Zr4ZnCd (P4/nmm)

This crystal was derived from Ba2Zn (I4/mmm) by making a 2 + 2 superlattice of Zn and Cd (001) planes, then replacing Ba by Zr.

Structure relaxed by PBEsol in the program VASP. Also run on that structure: r2SCAN (VASP). Relaxed separately: the machine-learned potential PET-MAD-S 1.6.

Computing times, on virtual CPUs of a shared AMD EPYC server
Method | k-points | One run
PBEsol (VASP) | 9×9×2 | 3 min on 6 CPUs
r2SCAN (VASP) | 9×9×2 | 9.1 min on 6 CPUs
TM (VASP) | 9×9×2 | 9.2 min on 6 CPUs
mBEEF (VASP) | 9×9×2 | 11 min on 6 CPUs
PET-MAD-S 1.6 | n/a | under 1 s on 1 CPU
One run is the wall time to compute the 12-atom cell from scratch, at fixed geometry with those k-points, plus any analysis of its bands, orbitals and charges, which differs between methods.

The density of states is a broadened average over interpolated bands, and can be 20% or more from the value at the Fermi level itself.

Tetragonal, P4/nmm (No. 129, origin choice 1), with a = 3.080 Å, c = 25.887 Å
Cd 2c (0, 1/2, 0.1315)
Zn 2c (1/2, 0, 0.3813)
Zr 2c (1/2, 0, 0.0436), 2c (0, 1/2, 0.4550), 2c (0, 1/2, 0.3073), 2c (1/2, 0, 0.2190)

At 0 K, PET-MAD-S 1.6 finds no imaginary vibration in a supercell of 48 atoms.

Property | PBEsol | PET-MAD-S 1.6 | r2SCAN
Formation energy (eV/atom) | −0.158 | −0.174 | n/a
Volume per atom (Å³) | 20.46 | 21.20 | n/a
Bulk modulus (GPa) | n/a | 81 | n/a
Density of states within 0.4 eV of E_F (states/eV per atom) | 0.97 | n/a | 0.88

It has no band gap in PBEsol, and the states at the Fermi level are mainly Zr d.